Relaxed structures: Al8P2As3Sb3

The amount of Ge in Al8P2As3Sb3 was varied, by putting it in place of one As atom (site 2 of 3) in cells of 48 and 32 atoms. In each cell the atoms and the lattice relaxed.

Ge substituting for As (site 2 of 3) in Al8P2As3Sb3 (P3m1), 11.1% Ge, spin-polarized, relaxed in PBE (VASP):
{"group": "P31m", "cell": {"a": 7.134, "c": 27.407}, "sites": [["Al", "1a", 0, 0, 0.2519], ["Al", "1a", 0, 0, 0.487], ["Al", "1a", 0, 0, 0.7648], ["Al", "1a", 0, 0, 0.9983], ["Al", "2b", "1/3", "2/3", 0.25], ["Al", "2b", "1/3", "2/3", 0.4884], ["Al", "2b", "1/3", "2/3", 0.7653], ["Al", "2b", "1/3", "2/3", 0.9985], ["Al", "3c", 0, 0.3301, 0.371], ["Al", "3c", 0, 0.3321, 0.1113], ["Al", "3c", 0, 0.3332, 0.8853], ["Al", "3c", 0, 0.3346, 0.6274], ["As", "2b", "1/3", "2/3", 0.3986], ["As", "3c", 0, 0.333, 0.7941], ["As", "3c", 0, 0.3358, 0.2788], ["Ge", "1a", 0, 0, 0.398], ["P", "1a", 0, 0, 0.9108], ["P", "2b", "1/3", "2/3", 0.9108], ["P", "3c", 0, 0.333, 0.024], ["Sb", "1a", 0, 0, 0.1524], ["Sb", "1a", 0, 0, 0.6664], ["Sb", "2b", "1/3", "2/3", 0.1512], ["Sb", "2b", "1/3", "2/3", 0.6672], ["Sb", "3c", 0, 0.332, 0.5302]]}

Ge substituting for As (site 2 of 3) in Al8P2As3Sb3 (P3m1), 16.7% Ge, relaxed in PBE (VASP):
32
Lattice="4.1218 0 0 -2.0609 3.5696 0 0 0 54.8863" pbc="T T T"
P 0 2.38 2.375
Al 2.061 1.19 3.081
As 2.061 1.19 5.573
Al 0 2.38 6.373
Sb 0 2.38 9.06
Al 2.061 1.19 10.146
Sb 2.061 1.19 12.809
Al 0 2.38 13.981
Ge 0 2.38 16.451
Al 2.061 1.19 17.349
As 2.061 1.19 19.87
Al 0 2.38 20.638
Sb 0 2.38 23.362
Al 2.061 1.19 24.469
P 2.061 1.19 26.863
Al 0 2.38 27.561
P 0 2.38 29.964
Al 2.061 1.19 30.659
As 2.061 1.19 33.159
Al 0 2.38 33.949
Sb 0 2.38 36.642
Al 2.061 1.19 37.701
Sb 2.061 1.19 40.376
Al 0 2.38 41.442
As 0 2.38 43.926
Al 2.061 1.19 44.728
As 2.061 1.19 47.219
Al 0 2.38 48.018
Sb 0 2.38 50.699
Al 2.061 1.19 51.768
P 2.061 1.19 54.157
Al 0 2.38 54.866
